Relaxed structures: KLaTiO4

Biaxial strain was applied to KLaTiO4 in the (001) plane. Positive strain is tensile. The atoms and the rest of the lattice relaxed, so that the only stress is the imposed one.

KLaTiO4 (P4/nmm), -2% biaxial strain in the (001) plane, relaxed in PBEsol (VASP):
{"group": "P4/nmm", "origin": 2, "cell": {"a": 3.742, "c": 13.749}, "sites": [["K", "2c", 0.25, 0.25, 0.4098], ["La", "2c", 0.25, 0.25, 0.1037], ["O", "2c", 0.25, 0.25, 0.6124], ["O", "2c", 0.25, 0.25, 0.9328], ["O", "4f", 0.25, 0.75, 0.2258], ["Ti", "2c", 0.25, 0.25, 0.74]]}

KLaTiO4 (P4/nmm), -1% biaxial strain in the (001) plane, relaxed in PBEsol (VASP):
{"group": "P4/nmm", "origin": 2, "cell": {"a": 3.78, "c": 13.577}, "sites": [["K", "2c", 0.25, 0.25, 0.4082], ["La", "2c", 0.25, 0.25, 0.1042], ["O", "2c", 0.25, 0.25, 0.6124], ["O", "2c", 0.25, 0.25, 0.932], ["O", "4f", 0.25, 0.75, 0.2261], ["Ti", "2c", 0.25, 0.25, 0.7413]]}

KLaTiO4 (P4/nmm), +1% biaxial strain in the (001) plane, relaxed in PBEsol (VASP):
{"group": "P4/nmm", "origin": 2, "cell": {"a": 3.857, "c": 13.267}, "sites": [["K", "2c", 0.25, 0.25, 0.4055], ["La", "2c", 0.25, 0.25, 0.1052], ["O", "2c", 0.25, 0.25, 0.6127], ["O", "2c", 0.25, 0.25, 0.9307], ["O", "4f", 0.25, 0.75, 0.2263], ["Ti", "2c", 0.25, 0.25, 0.7441]]}

KLaTiO4 (P4/nmm), +2% biaxial strain in the (001) plane, relaxed in PBEsol (VASP):
{"group": "P4/nmm", "origin": 2, "cell": {"a": 3.895, "c": 13.131}, "sites": [["K", "2c", 0.25, 0.25, 0.4044], ["La", "2c", 0.25, 0.25, 0.1057], ["O", "2c", 0.25, 0.25, 0.6129], ["O", "2c", 0.25, 0.25, 0.9301], ["O", "4f", 0.25, 0.75, 0.2261], ["Ti", "2c", 0.25, 0.25, 0.7456]]}

KLaTiO4 (P4/nmm), +2% biaxial strain in the (001) plane, other dimensions held, relaxed in PBEsol (VASP):
{"group": "P4/nmm", "origin": 2, "cell": {"a": 3.895, "c": 13.416}, "sites": [["K", "2c", 0.25, 0.25, 0.4021], ["La", "2c", 0.25, 0.25, 0.1043], ["O", "2c", 0.25, 0.25, 0.6177], ["O", "2c", 0.25, 0.25, 0.9316], ["O", "4f", 0.25, 0.75, 0.2234], ["Ti", "2c", 0.25, 0.25, 0.748]]}
